Relaxed structures: Ag5Cu4

Films of Ag5Cu4 were cut with (10-10) or (10-11) faces. Each has the bulk's composition, and bare surfaces. Indices refer to the conventional cell of the ordered crystal (P-3m1). On the cubic axes of the simpler crystal in which Cu and Ag aren't told apart, (10-10) is of the type {211}. The in-plane lattice was held at the bulk's, and all atoms relaxed.

Ag5Cu4 (P-3m1), relaxed in PBEsol:
{"group": "P-3m1", "cell": {"a": 2.77, "c": 19.597}, "sites": [["Ag", "1a", 0, 0, 0], ["Ag", "2d", "1/3", "2/3", 0.1228], ["Ag", "2d", "1/3", "2/3", 0.7543], ["Cu", "2c", 0, 0, 0.3556], ["Cu", "2d", "1/3", "2/3", 0.4518]]}

The (10-10) surface of Ag5Cu4 (P-3m1), 9.6 Å film, relaxed in r2SCAN:
36
Lattice="2.7939 0 0 0 19.7859 0 0 0 21.7897" pbc="T T F"
Ag 0 2.104 6.076
Ag 0 14.69 6.827
Ag 1.397 19.57 7.012
Cu 0 8.77 7.166
Ag 0 4.585 7.459
Cu 1.397 6.814 7.56
Cu 1.397 12.741 7.99
Ag 0 17.297 8.029
Ag 1.397 2.258 8.534
Cu 0 10.828 8.521
Cu 1.397 8.868 9.139
Ag 1.397 15.078 9.255
Cu 0 6.873 9.605
Ag 0 19.707 9.587
Ag 1.397 4.663 10.027
Cu 0 12.887 10.093
Cu 1.397 10.897 10.598
Ag 1.397 17.463 10.711
Ag 0 2.323 11.079
Cu 0 8.889 11.192
Cu 1.397 6.899 11.697
Ag 0 15.123 11.763
Ag 1.397 0.079 12.203
Cu 1.397 12.913 12.185
Ag 0 4.708 12.535
Cu 0 10.918 12.65
Cu 1.397 8.958 13.269
Ag 0 17.528 13.256
Ag 1.397 2.489 13.76
Cu 0 7.045 13.8
Cu 0 12.972 14.23
Ag 1.397 15.201 14.331
Cu 1.397 11.016 14.624
Ag 0 0.216 14.777
Ag 1.397 5.096 14.963
Ag 1.397 17.682 15.714

The (10-10) surface of Ag5Cu4 (P-3m1), 9.6 Å film, relaxed in PBEsol:
36
Lattice="2.7697 0 0 0 19.5966 0 0 0 21.7897" pbc="T T F"
Ag 0 2.131 6.176
Ag 0 14.602 6.815
Ag 1.385 19.427 7.074
Cu 0 8.735 7.151
Ag 0 4.567 7.584
Cu 1.385 6.781 7.56
Cu 1.385 12.651 7.953
Ag 0 17.164 8.044
Cu 0 10.751 8.529
Ag 1.385 2.251 8.602
Cu 1.385 8.788 9.135
Ag 1.385 14.953 9.212
Cu 0 6.788 9.613
Ag 0 19.535 9.609
Ag 1.385 4.607 10.107
Cu 0 12.787 10.068
Cu 1.385 10.803 10.606
Ag 1.385 17.302 10.672
Ag 0 2.295 11.118
Cu 0 8.793 11.184
Cu 1.385 6.809 11.722
Ag 0 14.99 11.683
Ag 1.385 0.062 12.18
Cu 1.385 12.809 12.177
Ag 0 4.643 12.578
Cu 0 10.808 12.654
Ag 0 17.345 13.188
Cu 1.385 8.845 13.261
Ag 1.385 2.432 13.746
Cu 0 6.946 13.837
Cu 0 12.815 14.23
Ag 1.385 15.03 14.206
Cu 1.385 10.862 14.639
Ag 0 0.17 14.716
Ag 1.385 4.995 14.975
Ag 1.385 17.465 15.613

The (10-11) surface of Ag5Cu4 (P-3m1), 9.5 Å film, relaxed in r2SCAN:
36
Lattice="2.7939 0 0 -1.397 19.9333 0 0 0 22.3076" pbc="T T F"
Ag 0 2.41 6.193
Cu 1.397 7.245 7.198
Ag 1.397 0.178 7.323
Ag 0 5.016 7.328
Ag 1.397 15.191 7.544
Cu 0 11.254 7.781
Cu 1.397 9.362 8.419
Ag 1.397 17.92 8.514
Ag 1.397 2.787 8.613
Cu 0 13.392 8.933
Cu 0 7.461 9.168
Cu 1.397 11.531 9.77
Ag 0 0.542 9.86
Ag 1.397 5.302 9.893
Ag 0 15.821 9.924
Cu 0 9.593 10.506
Cu 1.397 13.737 11.047
Ag 0 3.069 11.143
Ag 0 18.33 11.164
Cu 1.397 7.661 11.261
Cu 0 11.805 11.802
Ag 1.397 0.923 12.448
Ag 0 5.578 12.384
Ag 1.397 16.097 12.415
Cu 1.397 9.868 12.538
Cu 0 13.938 13.14
Cu 0 8.007 13.375
Ag 1.397 18.612 13.695
Ag 1.397 3.479 13.794
Cu 1.397 12.037 13.889
Cu 0 10.145 14.527
Ag 1.397 6.207 14.764
Ag 0 1.287 14.985
Ag 0 16.382 14.979
Cu 1.397 14.154 15.109
Ag 0 18.988 16.114

The (10-11) surface of Ag5Cu4 (P-3m1), 9.5 Å film, relaxed in PBEsol:
36
Lattice="2.7697 0 0 -1.3849 19.7429 0 0 0 22.3076" pbc="T T F"
Ag 0 2.392 6.265
Cu 1.385 7.168 7.206
Ag 1.385 0.188 7.378
Ag 0 4.962 7.41
Ag 1.385 15.086 7.557
Cu 0 11.154 7.767
Cu 1.385 9.269 8.426
Ag 1.385 17.763 8.547
Ag 1.385 2.755 8.657
Cu 0 13.282 8.91
Cu 0 7.37 9.182
Cu 1.385 11.428 9.761
Ag 0 0.54 9.879
Ag 1.385 5.239 9.93
Ag 0 15.68 9.919
Cu 0 9.498 10.511
Cu 1.385 13.62 11.028
Ag 0 3.035 11.155
Ag 0 18.16 11.152
Cu 1.385 7.575 11.279
Cu 0 11.697 11.797
Ag 1.385 0.912 12.429
Ag 0 5.515 12.389
Ag 1.385 15.955 12.378
Cu 1.385 9.767 12.546
Cu 0 13.825 13.125
Cu 0 7.912 13.397
Ag 1.385 18.44 13.651
Ag 1.385 3.432 13.76
Cu 1.385 11.925 13.882
Cu 0 10.04 14.54
Ag 1.385 6.109 14.75
Ag 0 1.264 14.929
Ag 0 16.232 14.898
Cu 1.385 14.026 15.102
Ag 0 18.802 16.043
